Relaxed structures: Ca2ZrSnO6

In Ca2ZrSnO6, every Ca atom was replaced by Sr or Pb. Each began in the structure of Ca2ZrSnO6, and the atoms and the lattice relaxed within its symmetry.

Sr2ZrSnO6 (Pmm2), held on the lattice of Ca2ZrSnO6, relaxed in PBEsol (VASP):
{"group": "Pmm2", "cell": {"a": 4.03, "b": 8.06, "c": 4.206}, "sites": [["O", "1a", 0, 0, 0.5747], ["O", "1b", 0, 0.5, 0.5625], ["O", "1c", 0.5, 0, 0.0563], ["O", "1d", 0.5, 0.5, 0.016], ["O", "2g", 0, 0.2474, 0.0598], ["Sn", "1a", 0, 0, 0.0835], ["Sr", "2h", 0.5, 0.2455, 0.6127], ["Zr", "1b", 0, 0.5, 0.0821]]}
